Orthorhombic Ta5V5Cu2 from first principles

Ta5V5Cu2 was modelled from Nb5Cu (P4/mmm) by replacing Nb by V, then making a 2 + 2 superlattice of V and Ta (110) planes.

The geometry is from r2SCAN (our DFT code, 500 eV cutoff) under symmetry constraints. Values from the hybrid HSE06 (our DFT code) and the machine-learned potential PET-OMAD-S follow a separate relaxation.

Computing times, on virtual CPUs of a shared AMD EPYC server
Method | k-points | One run
r2SCAN (our DFT code) | 8×4×4 | 3.1 min on 2 CPUs
r2SCAN (GPAW) | 8×4×4 | not given
r2SCAN+SOC (our DFT code) | 8×4×4 | 4 min on 12 CPUs
HSE06 (our DFT code) | 8×4×4 | 2.3 min on 16 CPUs
PET-OMAD-S | n/a | under 1 s on 1 CPU
One run is the wall time to compute the 24-atom cell from scratch, at fixed geometry with those k-points, plus any analysis of its bands, orbitals and charges, which differs between methods.

HSE06 tends to make a metal's bands too wide and its moments too large, so a GGA is often nearer to measurement. The density of states is a broadened average over interpolated bands, and can be 20% or more from the value at the Fermi level itself.

Orthorhombic, Pmma (No. 51), with a = 4.524 Å, b = 9.143 Å, c = 8.772 Å
Cu 2f (3/4, 1/2, 0.144), 2f (1/4, 1/2, 0.389)
Ta 2e (1/4, 0, 0.140), 4k (1/4, 0.345, 0.132), 4k (3/4, 0.173, 0.138)
V 2e (1/4, 0, 0.607), 4k (1/4, 0.334, 0.614), 4k (1/4, 0.174, 0.391)

Property | r2SCAN | HSE06 | PET-OMAD-S
Formation energy (eV/atom) | 0.112 | 0.128 | 0.111
Volume per atom (Å³) | 15.12 | 15.17 | 14.86
Density of states within 0.4 eV of E_F (states/eV per atom) | 1.12 | 0.85 | n/a

It has no band gap in r2SCAN, and the states at the Fermi level are mainly V d and Ta d. It has none in HSE06 either.

At 0 K, PBEsol in our DFT code finds it unstable, with imaginary vibration at the zone centre (down to 79i cm⁻¹). In r2SCAN it is unstable against its elements.